Monoclinic Y2Sc3InN6 from first principles

The starting structure is that of ScN (Fm-3m), with 1/3 of the Sc replaced by Y and 1/6 of the Sc replaced by In in one ordered arrangement.

How was it computed?
r2SCAN: meta-GGA DFT (VASP), gave the structure
HSE06: hybrid DFT (VASP), at the r2SCAN geometry
PBE: plane-wave DFT (VASP), relaxed for itself

Computing times, on virtual CPUs of a shared server
Method | k-points | One run
r2SCAN (VASP) | 4×7×3 | not given
r2SCAN (GPAW) | 4×7×3 | 30 min on 8 CPUs
PBE (VASP) | 4×7×3 | not given
rSCAN (VASP) | 4×7×3 | not given
HSE06 (VASP) | 2×4×2 | not given
One run is the wall time to compute the 12-atom cell from scratch, at fixed geometry with those k-points, plus any analysis of its bands, orbitals and charges, which differs between methods.

Where are the atoms?
The crystal is monoclinic (P2/m). Its primitive cell in POSCAR format:
Y2Sc3InN6
1.0
5.7454 0 -0.0017
0 3.3117 0
-0.0026 0 8.0528
N Sc Y In
6 3 2 1
Direct
0.6481 0 0.8374
0.181 0.5 0.8323
0 0 0.5
0.819 0.5 0.1677
0.5 0.5 0.5
0.3519 0 0.1626
0.5 0.5 0
0.3371 0 0.6702
0.6629 0 0.3298
0.1672 0.5 0.3297
0.8328 0.5 0.6703
0 0 0

Y has 6 N at 2.35 to 2.39 Å; Sc has 6 N at 2.24 to 2.37 Å; In has 6 N at 2.38 to 2.41 Å.

What does the calculation predict?
Band gap (eV): r2SCAN gives 0.97, HSE06 gives 1.60, PBE gives 0.58
Formation energy (eV/atom): r2SCAN gives −1.718, PBE gives −1.429
Volume per atom (Å³): r2SCAN gives 12.77, PBE gives 12.89
Harmonic-mean electron mass (m_e): r2SCAN gives 0.310, PBE gives 0.270
Harmonic-mean hole mass (m_e): r2SCAN gives 0.45, PBE gives 0.41

In r2SCAN the gap is direct; the valence edge is mainly N p; the conduction edge is mainly Sc d and Y d.

What is known of its stability?
At 0 K, the machine-learned potential PET-OMat-S+D3(BJ) finds no imaginary vibration in a supercell of 24 atoms.